Relaxed structures: TaNb3N4

One point defect at a time was put into TaNb3N4: N vacancy (next to 4 Nb and 2 Ta); H interstitial. The perfect cell has 24 atoms. Its lattice was held, and the atoms relaxed.

A neutral N vacancy (next to 4 Nb and 2 Ta) in TaNb3N4 (P-6m2), 24-atom cell, relaxed in PBEsol (VASP):
23
Lattice="2.8601 2.9321 -5.0786 2.8601 2.9321 5.0786 2.8601 -5.8643 0" pbc="T T T"
N 5.72 -1.479 -2.532
N 2.864 1.47 -2.527
Ta 4.302 -2.942 -1.688
Nb 1.42 0.01 -1.684
Nb 4.299 0.007 -1.682
Nb 7.15 -0.003 -1.69
Ta 4.29 2.936 -1.695
N 2.86 -5.863 -0.001
N 2.865 -2.929 -0.03
N 2.855 -0.005 -0.012
N 5.725 0.008 0.01
N 2.859 2.931 -0.017
N 5.716 2.923 -0.01
Nb 1.43 -1.471 0.838
Nb 4.29 -1.451 0.838
Nb 1.43 1.462 0.848
Nb 4.281 1.46 0.835
Nb 7.16 1.463 0.834
Nb 7.15 -1.462 0.855
N 2.861 -1.452 2.549
N 2.86 1.453 2.547
N 5.715 -1.438 2.551
Ta 4.279 -0.009 3.391

A neutral H interstitial in TaNb3N4 (P-6m2), 24-atom cell, relaxed in PBEsol (VASP):
{"group": "R32", "cell": {"a": 10.157, "c": 8.58}, "sites": [["H", "3b", 0, 0, 0.5], ["N", "9d", 0, 0.168, 0], ["N", "9d", 0, 0.6675, 0], ["N", "18f", 0, 0.1701, 0.6679], ["Nb", "9e", 0, 0.8273, 0.5], ["Nb", "18f", 0.0006, 0.8339, 0.8331], ["Ta", "9e", 0, 0.3335, 0.5]]}
